Relaxed structures: TiCoNi2Si2

Films of TiCoNi2Si2 were cut with (001) or (100) faces. Each has the bulk's composition, and bare surfaces. Indices refer to the conventional cell of the ordered crystal (P21/m). The in-plane lattice was held at the bulk's, and all atoms relaxed.

The (001) surface of TiCoNi2Si2 (P21/m), 13.9 Å film, relaxed in r2SCAN:
24
Lattice="5.7371 0 0 0 3.5595 0 0 0 26.1002" pbc="T T F"
Ni 1.051 0.89 6.553
Si 4.6 0.89 7.136
Ti 2.635 2.67 7.411
Co 5.253 2.67 8.465
Si 1.065 0.89 8.742
Ni 3.441 0.89 9.181
Ni 1.767 2.67 9.951
Si 4.098 2.67 10.434
Co 5.606 0.89 10.772
Ti 2.675 0.89 11.803
Si 0.834 2.67 12.018
Ni 4.445 2.67 12.683
Ni 0.442 0.89 13.418
Si 4.052 0.89 14.082
Ti 2.212 2.67 14.298
Co 5.018 2.67 15.328
Si 0.788 0.89 15.666
Ni 3.119 0.89 16.15
Ni 1.445 2.67 16.919
Si 3.822 2.67 17.358
Co 5.37 0.89 17.635
Ti 2.252 0.89 18.689
Si 0.287 2.67 18.964
Ni 3.836 2.67 19.547

The (001) surface of TiCoNi2Si2 (P21/m), 13.9 Å film, relaxed in PBEsol:
24
Lattice="5.7018 0 0 0 3.5579 0 0 0 26.1002" pbc="T T F"
Ni 1.008 0.889 6.576
Si 4.509 0.889 7.111
Ti 2.569 2.668 7.433
Co 5.198 2.668 8.428
Si 1.028 0.889 8.766
Ni 3.407 0.889 9.18
Ni 1.739 2.668 9.958
Si 4.069 2.668 10.426
Co 5.557 0.889 10.798
Ti 2.66 0.889 11.797
Si 0.838 2.668 12.033
Ni 4.41 2.668 12.677
Ni 0.446 0.889 13.423
Si 4.019 0.889 14.067
Ti 2.197 2.668 14.303
Co 5.001 2.668 15.302
Si 0.787 0.889 15.674
Ni 3.118 0.889 16.142
Ni 1.45 2.668 16.92
Si 3.829 2.668 17.334
Co 5.36 0.889 17.672
Ti 2.287 0.889 18.667
Si 0.348 2.668 18.989
Ni 3.848 2.668 19.524

The (100) surface of TiCoNi2Si2 (P21/m), 11.4 Å film, relaxed in r2SCAN:
24
Lattice="3.5595 0 0 0 6.941 0 0 0 24.0062" pbc="T T F"
Co 0.89 1.267 6.954
Ni 0.89 3.867 7.162
Si 2.67 2.505 7.267
Si 0.89 6.069 7.62
Ni 2.67 0.303 8.385
Ti 2.67 4.604 8.936
Ti 0.89 2.092 9.244
Ni 0.89 6.398 9.984
Si 2.67 0.657 10.718
Si 0.89 4.283 10.774
Ni 2.67 2.891 11.119
Co 2.67 5.518 11.811
Co 0.89 0.959 12.195
Ni 0.89 3.585 12.887
Si 2.67 2.194 13.232
Si 0.89 5.82 13.288
Ni 2.67 0.079 14.022
Ti 2.67 4.385 14.762
Ti 0.89 1.873 15.07
Ni 0.89 6.174 15.621
Si 2.67 0.408 16.386
Si 0.89 3.972 16.739
Ni 2.67 2.61 16.844
Co 2.67 5.21 17.052

The (100) surface of TiCoNi2Si2 (P21/m), 11.4 Å film, relaxed in PBEsol:
24
Lattice="3.5579 0 0 0 6.9309 0 0 0 24.0062" pbc="T T F"
Co 0.889 1.256 6.992
Ni 0.889 3.848 7.193
Si 2.668 2.493 7.3
Si 0.889 6.044 7.646
Ni 2.668 0.29 8.408
Ti 2.668 4.586 8.951
Ti 0.889 2.074 9.266
Ni 0.889 6.378 10.003
Si 2.668 0.644 10.734
Si 0.889 4.261 10.769
Ni 2.668 2.879 11.119
Co 2.668 5.486 11.814
Co 0.889 0.981 12.192
Ni 0.889 3.588 12.887
Si 2.668 2.206 13.237
Si 0.889 5.824 13.272
Ni 2.668 0.09 14.003
Ti 2.668 4.394 14.741
Ti 0.889 1.882 15.055
Ni 0.889 6.178 15.598
Si 2.668 0.424 16.36
Si 0.889 3.975 16.706
Ni 2.668 2.62 16.813
Co 2.668 5.211 17.015
